Tetragonal ZrTaAu8 from first principles

ZrTaAu8 was derived from TaAu4 (I4/m) by replacing 50% of the Ta by Sc in an ordered pattern, then replacing Sc by Zr.

The geometry is from r2SCAN (our DFT code, 500 eV cutoff) under symmetry constraints. Single-point runs followed with the hybrid HSE06 (our DFT code) and the hybrid HSEsol (our DFT code). Values from the machine-learned potential MACE-MPA-0 follow a separate relaxation.

Computing times, on virtual CPUs of a shared Intel Xeon server
Method | k-points | One run
r2SCAN (our DFT code) | 8×5×5 | 96 s on 1 CPU
r2SCAN (VASP) | 8×5×5 | not given
MGGAC (VASP) | 8×5×5 | not given
r2SCAN+SOC (our DFT code) | 8×5×5 | 3.1 min on 2 CPUs
HSEsol (our DFT code) | 8×5×5 | 1.7 min on 8 CPUs
HSE06 (our DFT code) | 8×5×5 | 80 s on 8 CPUs
MACE-MPA-0 | n/a | under 1 s on 1 CPU
One run is the wall time to compute the 10-atom cell from scratch, at fixed geometry with those k-points, plus any analysis of its bands, orbitals and charges, which differs between methods.

HSE06 tends to make a metal's bands too wide and its moments too large, so a GGA is often nearer to measurement. HSEsol tends to make a metal's bands too wide and its moments too large, so a GGA is often nearer to measurement. HSEsol is HSE06's screened hybrid on PBEsol in place of PBE. The density of states is a broadened average over interpolated bands, and can be 20% or more from the value at the Fermi level itself.

Property | Method and value
Formation energy (eV/atom) | r2SCAN gives −0.212, MACE-MPA-0 gives −0.197
Volume per atom (Å³) | r2SCAN gives 17.66, MACE-MPA-0 gives 17.94
Bulk modulus (GPa) | MACE-MPA-0 gives 156
Density of states at E_F (states/eV per atom) | r2SCAN gives 0.54, HSE06 gives 0.44, HSEsol gives 0.43

It has no band gap in r2SCAN. It has none in HSEsol or HSE06 either.

At 0 K, MACE-MPA-0 finds no imaginary vibration in a supercell of 80 atoms.

Tetragonal, P4/m (No. 83), with a = 6.474 Å, c = 4.214 Å
Zr 1a (0, 0, 0)
Ta 1d (1/2, 1/2, 1/2)
Au 4j (0.400, 0.206, 0), 4k (0.110, 0.297, 1/2)